Relaxed structures: Sc4RhAu2Ag

Films of Sc4RhAu2Ag with (10-10) faces were cut to different thicknesses. Each has the bulk's composition, and bare surfaces. Indices refer to the conventional cell of the ordered crystal (R-3m). On the cubic axes of the simpler crystal in which Rh and Ag aren't told apart, (10-10) is of the type {211}. The in-plane lattice was held at the bulk's, and all atoms relaxed.

The (10-10) surface of Sc4RhAu2Ag (R-3m), 4.1 Å film, relaxed in r2SCAN:
24
Lattice="4.7405 0 0 0 23.1653 0 0 0 15.7138" pbc="T T F"
Sc 2.37 22.33 6.276
Ag 2.37 19.309 6.376
Sc 2.37 16.08 6.485
Au 2.37 2.151 6.57
Sc 2.37 5.015 6.572
Sc 2.37 10.393 6.851
Au 2.37 13.355 6.92
Rh 2.37 7.731 7.17
Au 0 21.109 7.365
Sc 0 0.854 7.741
Sc 0 18.23 7.73
Ag 0 3.861 7.857
Rh 0 15.444 7.857
Sc 0 6.868 7.973
Sc 0 12.657 7.983
Au 0 9.778 8.349
Rh 2.37 23.156 8.544
Au 2.37 17.532 8.793
Sc 2.37 20.494 8.862
Sc 2.37 2.707 9.142
Au 2.37 5.571 9.144
Sc 2.37 14.807 9.228
Ag 2.37 11.578 9.338
Sc 2.37 8.558 9.438

The (10-10) surface of Sc4RhAu2Ag (R-3m), 4.1 Å film, relaxed in PBEsol:
24
Lattice="4.7005 0 0 0 22.9746 0 0 0 15.7138" pbc="T T F"
Sc 2.35 22.143 6.271
Ag 2.35 19.168 6.425
Sc 2.35 15.963 6.486
Au 2.35 2.139 6.592
Sc 2.35 4.972 6.567
Sc 2.35 10.301 6.833
Au 2.35 13.263 6.924
Rh 2.35 7.679 7.181
Au 0 20.94 7.377
Sc 0 0.856 7.724
Sc 0 18.078 7.73
Ag 0 3.829 7.857
Rh 0 15.316 7.857
Sc 0 6.803 7.99
Sc 0 12.555 7.984
Au 0 9.693 8.337
Rh 2.35 22.953 8.533
Au 2.35 17.369 8.79
Sc 2.35 20.332 8.881
Sc 2.35 2.687 9.146
Au 2.35 5.52 9.122
Sc 2.35 14.67 9.228
Ag 2.35 11.465 9.289
Sc 2.35 8.49 9.442

The (10-10) surface of Sc4RhAu2Ag (R-3m), 5.4 Å film, relaxed in r2SCAN:
32
Lattice="4.7405 0 0 0 23.1653 0 0 0 17.0708" pbc="T T F"
Sc 2.37 4.99 6.432
Sc 2.37 10.328 6.629
Ag 2.37 19.255 6.614
Sc 2.37 22.248 6.566
Au 2.37 2.07 6.73
Au 2.37 13.304 6.72
Sc 2.37 16.128 6.718
Rh 2.37 7.609 6.867
Ag 0 4.01 7.692
Sc 0 7.011 7.691
Sc 0 1.052 7.784
Sc 0 12.613 7.773
Au 0 21.303 7.829
Sc 0 18.27 7.863
Au 0 9.853 7.975
Rh 0 15.611 8.116
Rh 2.37 22.997 8.954
Au 2.37 5.59 9.096
Au 2.37 17.306 9.242
Sc 2.37 20.339 9.208
Sc 2.37 2.831 9.298
Sc 2.37 14.392 9.287
Sc 2.37 8.433 9.38
Ag 2.37 11.434 9.378
Rh 0 7.835 10.204
Au 0 13.374 10.341
Au 0 2.139 10.35
Sc 0 5.116 10.442
Sc 0 22.481 10.353
Sc 0 16.361 10.505
Ag 0 19.354 10.457
Sc 0 10.453 10.639

The (10-10) surface of Sc4RhAu2Ag (R-3m), 5.4 Å film, relaxed in PBEsol:
32
Lattice="4.7005 0 0 0 22.9746 0 0 0 17.0708" pbc="T T F"
Sc 2.35 4.948 6.43
Sc 2.35 10.239 6.632
Sc 2.35 22.069 6.563
Au 2.35 2.057 6.735
Au 2.35 13.206 6.746
Sc 2.35 16.003 6.73
Ag 2.35 19.115 6.651
Rh 2.35 7.554 6.879
Ag 0 3.977 7.724
Sc 0 6.932 7.705
Sc 0 1.039 7.783
Sc 0 12.499 7.787
Au 0 21.122 7.83
Sc 0 18.116 7.861
Au 0 9.759 7.993
Rh 0 15.476 8.126
Rh 2.35 22.815 8.945
Au 2.35 5.558 9.077
Au 2.35 17.169 9.24
Sc 2.35 20.175 9.209
Sc 2.35 2.817 9.284
Ag 2.35 11.339 9.347
Sc 2.35 14.278 9.288
Sc 2.35 8.384 9.365
Rh 0 7.762 10.191
Au 0 2.11 10.324
Au 0 13.259 10.336
Sc 0 22.288 10.341
Sc 0 5.078 10.439
Ag 0 19.176 10.419
Sc 0 16.222 10.508
Sc 0 10.368 10.64

The (10-10) surface of Sc4RhAu2Ag (R-3m), 6.8 Å film, relaxed in r2SCAN:
40
Lattice="4.7405 0 0 0 23.1653 0 0 0 18.4277" pbc="T T F"
Sc 2.37 16.133 6.521
Ag 2.37 19.265 6.47
Sc 2.37 5.011 6.569
Sc 2.37 10.318 6.55
Au 2.37 13.295 6.582
Sc 2.37 22.345 6.663
Au 2.37 2.068 6.817
Rh 2.37 7.617 6.931
Sc 0 12.667 7.689
Au 0 21.248 7.729
Ag 0 3.973 7.798
Sc 0 6.959 7.841
Sc 0 18.196 7.763
Rh 0 15.556 7.901
Sc 0 0.998 7.954
Au 0 9.871 8.032
Sc 2.37 14.538 9.146
Au 2.37 17.407 9.117
Sc 2.37 20.268 9.079
Rh 2.37 0 9.214
Ag 2.37 11.583 9.214
Sc 2.37 2.898 9.348
Au 2.37 5.758 9.311
Sc 2.37 8.627 9.281
Au 0 13.294 10.396
Rh 0 7.609 10.526
Sc 0 22.168 10.474
Sc 0 16.206 10.586
Ag 0 19.193 10.63
Au 0 1.917 10.698
Sc 0 4.97 10.664
Sc 0 10.498 10.738
Rh 2.37 15.549 11.497
Au 2.37 21.097 11.611
Sc 2.37 0.82 11.765
Au 2.37 9.87 11.846
Sc 2.37 7.032 11.906
Sc 2.37 12.848 11.877
Sc 2.37 18.155 11.859
Ag 2.37 3.901 11.958

The (10-10) surface of Sc4RhAu2Ag (R-3m), 6.8 Å film, relaxed in PBEsol:
40
Lattice="4.7005 0 0 0 22.9746 0 0 0 18.4277" pbc="T T F"
Sc 2.35 16.012 6.534
Ag 2.35 19.126 6.518
Sc 2.35 4.96 6.587
Sc 2.35 10.23 6.572
Au 2.35 13.197 6.608
Sc 2.35 22.164 6.672
Au 2.35 2.048 6.828
Rh 2.35 7.557 6.958
Sc 0 12.551 7.705
Au 0 21.051 7.718
Ag 0 3.935 7.843
Sc 0 18.048 7.761
Sc 0 6.885 7.863
Rh 0 15.417 7.904
Sc 0 0.981 7.962
Au 0 9.769 8.045
Sc 2.35 14.417 9.136
Au 2.35 17.268 9.12
Sc 2.35 20.112 9.086
Rh 2.35 0 9.214
Ag 2.35 11.487 9.214
Sc 2.35 2.863 9.342
Au 2.35 5.706 9.308
Sc 2.35 8.558 9.291
Au 0 13.206 10.382
Rh 0 7.558 10.524
Sc 0 21.993 10.466
Sc 0 16.089 10.564
Ag 0 19.04 10.584
Au 0 1.924 10.71
Sc 0 4.927 10.667
Sc 0 10.424 10.722
Rh 2.35 15.417 11.469
Au 2.35 20.926 11.599
Sc 2.35 0.81 11.756
Au 2.35 9.778 11.82
Sc 2.35 18.015 11.841
Ag 2.35 3.848 11.909
Sc 2.35 6.962 11.894
Sc 2.35 12.744 11.856
